Relaxed structures: Sc2Pd2Zn

In Sc2Pd2Zn, a fraction x of the Pd atoms was replaced by Pt. Every composition used one cell of 10 atoms with 4 of these sites, and the atoms and the lattice relaxed.

Sc2Pd2Zn (C2/m), relaxed in r2SCAN (our DFT code):
{"group": "C2/m", "cell": {"a": 6.973, "b": 7.646, "c": 4.248, "beta": 127.47}, "sites": [["Pd", "4i", 0.2363, 0.5, 0.7364], ["Sc", "4g", 0, 0.299, 0], ["Zn", "2c", 0, 0, 0.5]]}

Sc2Pd2Zn (C2/m), relaxed in PBEsol (our DFT code):
{"group": "C2/m", "cell": {"a": 6.921, "b": 7.587, "c": 4.226, "beta": 127.61}, "sites": [["Pd", "4i", 0.2367, 0.5, 0.7367], ["Sc", "4g", 0, 0.2996, 0], ["Zn", "2c", 0, 0, 0.5]]}

Sc2Pd2Zn (C2/m), relaxed in SOGGA (VASP):
{"group": "C2/m", "cell": {"a": 6.901, "b": 7.588, "c": 4.219, "beta": 127.67}, "sites": [["Pd", "4i", 0.2366, 0.5, 0.7366], ["Sc", "4g", 0, 0.2998, 0], ["Zn", "2c", 0, 0, 0.5]]}

Sc2Pd2Zn (C2/m), relaxed in HISS (our DFT code):
{"group": "C2/m", "cell": {"a": 7.013, "b": 7.639, "c": 4.273, "beta": 127.54}, "sites": [["Pd", "4i", 0.2363, 0.5, 0.7366], ["Sc", "4g", 0, 0.2982, 0], ["Zn", "2c", 0, 0, 0.5]]}

Sc2Pd2Zn (C2/m), relaxed in HSE06 (our DFT code):
{"group": "C2/m", "cell": {"a": 7.006, "b": 7.65, "c": 4.275, "beta": 127.54}, "sites": [["Pd", "4i", 0.236, 0.5, 0.7359], ["Sc", "4g", 0, 0.2984, 0], ["Zn", "2c", 0, 0, 0.5]]}

Sc4Pd3PtZn2 (Cm), relaxed in PBEsol (our DFT code):
{"group": "Cm", "cell": {"a": 6.925, "b": 7.595, "c": 6.925, "beta": 104.92}, "sites": [["Pd", "2a", 0.1323, 0.5, 0.3686], ["Pd", "2a", 0.3685, 0.5, 0.1328], ["Pd", "2a", 0.3707, 0, 0.6285], ["Pt", "2a", 0.1324, 0, 0.866], ["Sc", "4b", 0.0017, 0.199, 0.5034], ["Sc", "4b", 0.4964, 0.2004, 0.9987], ["Zn", "2a", 0.2497, 0.5, 0.7506], ["Zn", "2a", 0.2503, 0, 0.2492]]}

Sc4Pd3PtZn2 (Cm), relaxed in HISS (our DFT code):
{"group": "Cm", "cell": {"a": 7.011, "b": 7.65, "c": 7.003, "beta": 105.16}, "sites": [["Pd", "2a", 0.1323, 0.5, 0.3686], ["Pd", "2a", 0.3695, 0.5, 0.1341], ["Pd", "2a", 0.3704, 0, 0.6279], ["Pt", "2a", 0.1323, 0, 0.8648], ["Sc", "4b", 0.0026, 0.1996, 0.5064], ["Sc", "4b", 0.4945, 0.2018, 0.9967], ["Zn", "2a", 0.2505, 0, 0.2471], ["Zn", "2a", 0.2508, 0.5, 0.7514]]}

Sc2PdPtZn (Cm), relaxed in r2SCAN (our DFT code):
{"group": "Cm", "cell": {"a": 6.975, "b": 7.659, "c": 4.229, "beta": 127.28}, "sites": [["Pd", "2a", 0.2407, 0.5, 0.7407], ["Pt", "2a", 0.267, 0, 0.267], ["Sc", "4b", 0.4957, 0.1995, 0.9958], ["Zn", "2a", 0.0008, 0, 0.5008]]}

Sc2PdPtZn (Cm), relaxed in PBEsol (our DFT code):
{"group": "Cm", "cell": {"a": 6.926, "b": 7.599, "c": 4.214, "beta": 127.46}, "sites": [["Pd", "2a", 0.2408, 0.5, 0.7407], ["Pt", "2a", 0.2666, 0, 0.2667], ["Sc", "4b", 0.4961, 0.1991, 0.9961], ["Zn", "2a", 0.0003, 0, 0.5003]]}

Sc2PdPtZn (Cm), relaxed in SOGGA (VASP):
{"group": "Cm", "cell": {"a": 6.906, "b": 7.597, "c": 4.207, "beta": 127.51}, "sites": [["Pd", "2a", 0.2406, 0.5, 0.7405], ["Pt", "2a", 0.2665, 0, 0.2666], ["Sc", "4b", 0.4962, 0.199, 0.9962], ["Zn", "2a", 0.0004, 0, 0.5004]]}

Sc2PdPtZn (Cm), relaxed in HISS (our DFT code):
{"group": "Cm", "cell": {"a": 6.997, "b": 7.654, "c": 4.248, "beta": 127.36}, "sites": [["Pd", "2a", 0.2409, 0.5, 0.7403], ["Pt", "2a", 0.2668, 0, 0.2672], ["Sc", "4b", 0.4945, 0.1999, 0.9946], ["Zn", "2a", 0.0032, 0, 0.5032]]}

Sc2PdPtZn (Cm), relaxed in HSE06 (our DFT code):
{"group": "Cm", "cell": {"a": 6.998, "b": 7.663, "c": 4.255, "beta": 127.38}, "sites": [["Pd", "2a", 0.2406, 0.5, 0.7401], ["Pt", "2a", 0.2672, 0, 0.2675], ["Sc", "4b", 0.4951, 0.1999, 0.9952], ["Zn", "2a", 0.002, 0, 0.502]]}

Sc4PdPt3Zn2 (Cm), relaxed in PBEsol (our DFT code):
{"group": "Cm", "cell": {"a": 6.931, "b": 7.609, "c": 6.928, "beta": 105.11}, "sites": [["Pd", "2a", 0.3699, 0.5, 0.1294], ["Pt", "2a", 0.1309, 0, 0.8697], ["Pt", "2a", 0.1332, 0.5, 0.3654], ["Pt", "2a", 0.3696, 0, 0.632], ["Sc", "4b", 0.0009, 0.1992, 0.5027], ["Sc", "4b", 0.4972, 0.1978, 0.9991], ["Zn", "2a", 0.25, 0, 0.2506], ["Zn", "2a", 0.2503, 0.5, 0.7493]]}

Sc4PdPt3Zn2 (Cm), relaxed in HISS (our DFT code):
{"group": "Cm", "cell": {"a": 6.993, "b": 7.664, "c": 6.99, "beta": 105.22}, "sites": [["Pd", "2a", 0.3702, 0.5, 0.1296], ["Pt", "2a", 0.1312, 0, 0.8699], ["Pt", "2a", 0.1325, 0.5, 0.3647], ["Pt", "2a", 0.3696, 0, 0.6326], ["Sc", "4b", 0.0015, 0.2001, 0.5047], ["Sc", "4b", 0.4959, 0.198, 0.9977], ["Zn", "2a", 0.2504, 0.5, 0.7477], ["Zn", "2a", 0.2513, 0, 0.2508]]}

Sc2Pt2Zn (C2/m), relaxed in r2SCAN (our DFT code):
{"group": "C2/m", "cell": {"a": 6.974, "b": 7.679, "c": 4.227, "beta": 127.29}, "sites": [["Pt", "4i", 0.2372, 0.5, 0.737], ["Sc", "4g", 0, 0.3017, 0], ["Zn", "2c", 0, 0, 0.5]]}

Sc2Pt2Zn (C2/m), relaxed in PBEsol (our DFT code):
{"group": "C2/m", "cell": {"a": 6.93, "b": 7.617, "c": 4.214, "beta": 127.45}, "sites": [["Pt", "4i", 0.2375, 0.5, 0.7372], ["Sc", "4g", 0, 0.302, 0], ["Zn", "2c", 0, 0, 0.5]]}

Sc2Pt2Zn (C2/m), relaxed in HISS (our DFT code):
{"group": "C2/m", "cell": {"a": 6.978, "b": 7.674, "c": 4.245, "beta": 127.41}, "sites": [["Pt", "4i", 0.2373, 0.5, 0.7368], ["Sc", "4g", 0, 0.3015, 0], ["Zn", "2c", 0, 0, 0.5]]}

Sc2Pt2Zn (C2/m), relaxed in HSE06 (our DFT code):
{"group": "C2/m", "cell": {"a": 6.987, "b": 7.682, "c": 4.252, "beta": 127.41}, "sites": [["Pt", "4i", 0.237, 0.5, 0.7365], ["Sc", "4g", 0, 0.3013, 0], ["Zn", "2c", 0, 0, 0.5]]}
